Relaxed structures: Ni3Si

In Ni3Si, one Si atom in 8 was replaced by Na, Nb or Rh. All runs used one cell of 32 atoms, in which the atoms and the lattice relaxed.

Na substituting for Si in Ni3Si (Pm-3m), 1 in 8, spin-polarized, relaxed in PBEsol:
{"group": "Pm-3m", "cell": {"a": 6.964}, "sites": [["Na", "1a", 0, 0, 0], ["Ni", "12i", 0, 0.2589, 0.2589], ["Ni", "12j", 0.2524, 0.2524, 0.5], ["Si", "1b", 0.5, 0.5, 0.5], ["Si", "3c", 0, 0.5, 0.5], ["Si", "3d", 0, 0, 0.5]]}

Nb substituting for Si in Ni3Si (Pm-3m), 1 in 8, relaxed in PBEsol:
{"group": "Pm-3m", "cell": {"a": 6.966}, "sites": [["Nb", "1a", 0, 0, 0], ["Ni", "12i", 0, 0.2545, 0.2545], ["Ni", "12j", 0.2517, 0.2517, 0.5], ["Si", "1b", 0.5, 0.5, 0.5], ["Si", "3c", 0, 0.5, 0.5], ["Si", "3d", 0, 0, 0.5]]}

Rh substituting for Si in Ni3Si (Pm-3m), 1 in 8, relaxed in PBEsol:
{"group": "Pm-3m", "cell": {"a": 6.951}, "sites": [["Ni", "12i", 0, 0.254, 0.254], ["Ni", "12j", 0.2512, 0.2512, 0.5], ["Rh", "1a", 0, 0, 0], ["Si", "1b", 0.5, 0.5, 0.5], ["Si", "3c", 0, 0.5, 0.5], ["Si", "3d", 0, 0, 0.5]]}
